Tetragonal Ag2Cu3 from first principles

The starting structure is a calculated one from the Open Quantum Materials Database.

How was it computed?
Structure relaxed by r2SCAN in our DFT code. Relaxed separately: PBEsol (our DFT code) and the machine-learned potential PET-OMAD-S.

Computing times, on virtual CPUs of a shared AMD EPYC server
Method | k-points | One run
r2SCAN (our DFT code) | 11×11×2 | 70 s on 1 CPU
r2SCAN (VASP) | 11×11×2 | not given
PBEsol (our DFT code) | 11×11×2 | 49 s on 1 CPU
HSE06 (our DFT code) | 10×10×2 | 39 s on 6 CPUs
PET-OMAD-S | n/a | under 1 s on 1 CPU
One run is the wall time to compute the 10-atom cell from scratch, at fixed geometry with those k-points, plus any analysis of its bands, orbitals and charges, which differs between methods.

The density of states is a broadened average over interpolated bands, and can be 20% or more from the value at the Fermi level itself.

What does the calculation predict?
Formation energy (eV/atom): r2SCAN gives 0.045, PBEsol gives 0.042, PET-OMAD-S gives 0.038
Volume per atom (Å³): r2SCAN gives 13.79, PBEsol gives 13.48, PET-OMAD-S gives 13.48
Bulk modulus (GPa): PET-OMAD-S gives 134
Density of states at E_F (states/eV per atom): r2SCAN gives 0.30, PBEsol gives 0.31
Highest phonon at Γ (cm⁻¹): PBEsol gives 246, PET-OMAD-S gives 239

It has no band gap in r2SCAN. It has none in HSE06 either.

What is known of its stability?
At 0 K, PET-OMAD-S finds no imaginary vibration in a supercell of 40 atoms. In r2SCAN it is unstable against its elements.

Where are the atoms?
The crystal is tetragonal (P4/nmm). Its primitive cell in extended XYZ format, in Å:
10
Lattice="2.8856 0 0 0 2.8856 0 0 0 16.5641" pbc="T T T"
Cu 1.443 0 0.69
Cu 0 1.443 15.874
Cu 1.443 0 3.436
Cu 0 1.443 13.128
Cu 1.443 0 14.497
Cu 0 1.443 2.067
Ag 1.443 0 7.249
Ag 0 1.443 9.315
Ag 1.443 0 11.384
Ag 0 1.443 5.18